Monoclinic HfWTi2O8 from first principles

The starting structure is that of TiO2 (P4_2/mnm), with 1/4 of the Ti replaced by W and 1/4 of the Ti replaced by Hf in one ordered arrangement.

How was it computed?
We optimised the atoms and lattice with plane-wave r2SCAN in VASP, keeping the symmetry. For comparison we relaxed it with the machine-learned potential SevenNet-0.

Computing times, on virtual CPUs of a shared Intel Xeon server
Method | k-points | One run
r2SCAN (VASP) | 6×6×7 | not given
r2SCAN (GPAW) | 6×6×7 | 7.5 min on 8 CPUs
SCAN (VASP) | 6×6×7 | not given
HSE03 (VASP) | 3×3×4 | not given
SevenNet-0 | n/a | under 1 s on 1 CPU
One run is the wall time to compute the 12-atom cell from scratch, at fixed geometry with those k-points, plus any analysis of its bands, orbitals and charges, which differs between methods.

The density of states is a broadened average over interpolated bands, and can be 20% or more from the value at the Fermi level itself.

Where are the atoms?
The crystal is monoclinic (C2/m). Its primitive cell in extended XYZ format, in Å:
12
Lattice="4.717 -3.0418 0.0263 4.717 3.0418 0.0263 0.0263 0 4.6798" pbc="T T T"
O 5.665 -1.445 3.329
O 6.174 0 1.008
O 3.287 0 3.725
O 3.795 -1.445 1.403
O 5.665 1.445 3.329
O 1.46 0 0.875
O 8 0 3.857
O 3.795 1.445 1.403
Ti 2.359 -1.521 0.013
Ti 2.359 1.521 0.013
Hf 0.013 0 2.34
W 4.73 0 2.366

What does the calculation predict?
Property | Method and value
Formation energy (eV/atom) | r2SCAN gives −3.098
Volume per atom (Å³) | r2SCAN gives 11.19, SevenNet-0 gives 11.69
Bulk modulus (GPa) | SevenNet-0 gives 193
Density of states within 0.4 eV of E_F (states/eV per atom) | r2SCAN gives 0.54

It has no band gap in r2SCAN, and the states at the Fermi level are mainly Ti d and W d.

What is known of its stability?
At 0 K, SevenNet-0 finds it unstable, with imaginary vibration at the zone centre (down to 130i cm⁻¹).